Relaxed structures: CrPtTe4

Films of CrPtTe4 with (10-10) faces were cut to different thicknesses. Each has the bulk's composition, and bare surfaces. The in-plane lattice was held at the bulk's, and all atoms relaxed.

The (10-10) surface of CrPtTe4 (P-3m1), 3.4 Å film, spin-polarized, relaxed in PBEsol (GPAW):
6
Lattice="3.9557 0 0 0 10.8328 0 0 0 15.2889" pbc="T T F"
Te 0 6.817 6.706
Te 0 1.656 7.031
Cr 1.978 0 7.644
Pt 1.978 5.416 7.644
Te 0 9.177 8.258
Te 0 4.015 8.583

The (10-10) surface of CrPtTe4 (P-3m1), 6.9 Å film, spin-polarized, relaxed in PBEsol (GPAW):
12
Lattice="3.9557 0 0 0 10.8328 0 0 0 18.7222" pbc="T T F"
Te 0 6.291 6.398
Te 0 1.517 7.032
Pt 1.978 5.221 7.699
Cr 1.978 0.209 8.223
Te 0 9.223 8.278
Te 0 3.922 8.803
Te 1.978 6.911 9.92
Te 1.978 1.61 10.444
Cr 0 10.624 10.499
Pt 0 5.612 11.024
Te 1.978 9.316 11.691
Te 1.978 4.542 12.324

The (10-10) surface of CrPtTe4 (P-3m1), 10.3 Å film, spin-polarized, relaxed in PBEsol (GPAW):
18
Lattice="3.9557 0 0 0 10.8328 0 0 0 22.1556" pbc="T T F"
Te 0 6.737 6.517
Te 0 1.517 6.838
Pt 1.978 5.487 7.656
Cr 1.978 0.209 7.963
Te 0 4.035 8.612
Te 0 9.396 8.731
Te 1.978 6.763 9.969
Te 1.978 1.557 10.17
Cr 0 0 11.078
Pt 0 5.416 11.078
Te 1.978 9.276 11.985
Te 1.978 4.07 12.187
Te 0 1.437 13.424
Te 0 6.798 13.544
Cr 1.978 10.623 14.192
Pt 1.978 5.346 14.499
Te 0 9.316 15.318
Te 0 4.096 15.638

The (10-10) surface of CrPtTe4 (P-3m1), 13.7 Å film, spin-polarized, relaxed in PBEsol (GPAW):
24
Lattice="3.9557 0 0 0 10.8328 0 0 0 25.5889" pbc="T T F"
Te 0 6.732 6.49
Te 0 1.388 6.807
Pt 1.978 5.531 7.674
Cr 1.978 0.157 7.959
Te 0 4.099 8.677
Te 0 9.373 8.809
Te 1.978 6.834 9.964
Te 1.978 1.544 10.113
Cr 0 0.025 11.092
Pt 0 5.454 11.065
Te 1.978 4.07 12.185
Te 1.978 9.383 12.176
Te 0 1.45 13.412
Te 0 6.763 13.404
Pt 1.978 5.379 14.524
Cr 1.978 10.808 14.497
Te 0 9.288 15.476
Te 0 3.998 15.625
Te 1.978 1.459 16.78
Te 1.978 6.734 16.912
Cr 0 10.676 17.63
Pt 0 5.302 17.914
Te 1.978 9.445 18.782
Te 1.978 4.101 19.099
